Orthorhombic Ni3In3Sn2 from first principles

Ni3In3Sn2 was built from Ni3Cu3Sn2 (Pmm2; itself made from Cu3Sn by substitution) by replacing Cu by In.

Method
VASP relaxed the cell in PBEsol, with PBE PAW potentials (Ni, In_d, Sn_d), a 500 eV cutoff, Gaussian smearing of 0.1 eV. A copy was also relaxed with the machine-learned potential MACE-MPA-0.

Computing times, on virtual CPUs of a shared server
Method | k-points | One run
PBEsol (VASP) | 9×7×8 | 2.8 min on 6 CPUs
r2SCAN (VASP) | 9×7×8 | 4 min on 12 CPUs
MACE-MPA-0 | n/a | under 1 s on 1 CPU
One run is the wall time to compute the 8-atom cell from scratch, at fixed geometry with those k-points, plus any analysis of its bands, orbitals and charges, which differs between methods.

An atom moved by 1.6 Å as the cell relaxed, so its bonds may not be those that it was built with. The cell's proportions changed by 38% as it relaxed. A machine-learned potential finds that this structure, once disturbed, distorts and gains at least 163 meV per atom. The density of states is a broadened average over interpolated bands, and can be 20% or more from the value at the Fermi level itself. The properties listed below are for a state with no moment on Ni.

Structure
The crystal is orthorhombic (Pmm2). Its primitive cell in POSCAR format:
Ni3In3Sn2
1.0
0 4.5694 0
0 0 7.4556
4.6202 0 0
Ni In Sn
3 3 2
Direct
0.5 0.8315 0.8
0.5 0.1685 0.8
0 0.5 0.5485
0.5 0 0.2789
0 0.6973 0.0974
0 0.3027 0.0974
0.5 0.5 0.6895
0 0 0.6883

Properties
Property | PBEsol | MACE-MPA-0
Formation energy (eV/atom) | 0.031 | 0.043
Volume per atom (Å³) | 19.67 | 20.81
Density of states at E_F (states/eV per atom) | 0.44 | n/a

It has no band gap in PBEsol. Local-orbital optB88-vdW in the program SIESTA disagrees on the formation energy, giving 0.190 eV/atom.

Stability
At 0 K, MACE-MPA-0 finds it unstable, with imaginary vibration at the zone centre (down to 72i cm⁻¹). In PBEsol it is unstable against its elements.